Computed properties of Mg3Pb5S7Se (R3m)

The starting structure is that of PbS (Fm-3m), with 1/8 of the S replaced by Se and 3/8 of the Pb replaced by Mg in one ordered arrangement.

VASP relaxed the cell in r2SCAN, with PBE PAW potentials (Mg, S, Se, Pb_d), a 450 eV cutoff, Gaussian smearing of 0.02 eV. That geometry also served for the hybrid PBE0 (VASP). A copy was also relaxed with PBEsol (Quantum ESPRESSO).

Computing times, on virtual CPUs of a shared Intel Xeon server
Method | k-points | One run
r2SCAN (VASP) | 7×7×7 | not given
PBEsol (Quantum ESPRESSO) | 7×7×7 | 4.5 min on 16 CPUs
PBE0 (VASP) | 4×4×4 | not given
One run is the wall time to compute the 16-atom cell from scratch, at fixed geometry with those k-points, plus any analysis of its bands, orbitals and charges, which differs between methods.

Spin-orbit coupling is left out of the properties listed below, though the crystal holds Pb. The formation energy's elemental references include the S8 molecule.

The crystal is trigonal (R3m). Its primitive cell in extended XYZ format, in Å:
16
Lattice="4.0119 0 0 2.0059 -3.4744 0 -2.0059 1.1581 -26.9633" pbc="T T T"
Mg 0 0 -10.521
Mg 2.006 -1.158 -13.389
Mg 4.012 -2.316 -16.263
S 4.012 -2.316 -1.869
S 0 0 -5.499
S 2.006 -1.158 -9.184
S 4.012 -2.316 -11.992
S 0 0 -14.854
S 4.012 -2.316 -21.576
S 0 0 -25.204
Se 2.006 -1.158 -17.776
Pb 0 0 -0.033
Pb 2.006 -1.158 -3.662
Pb 4.012 -2.316 -7.291
Pb 0 0 -19.743
Pb 2.006 -1.158 -23.369

Method | Band gap (eV) | Formation energy (eV/atom) | Volume per atom (Å³)
r2SCAN | 0.29 | −0.971 | 23.49
PBE0 | 1.01 | n/a | n/a
PBEsol | 0.00 | −0.842 | 22.85

At 0 K, the machine-learned potential PET-MAD-S 1.6 finds no imaginary vibration in a supercell of 64 atoms.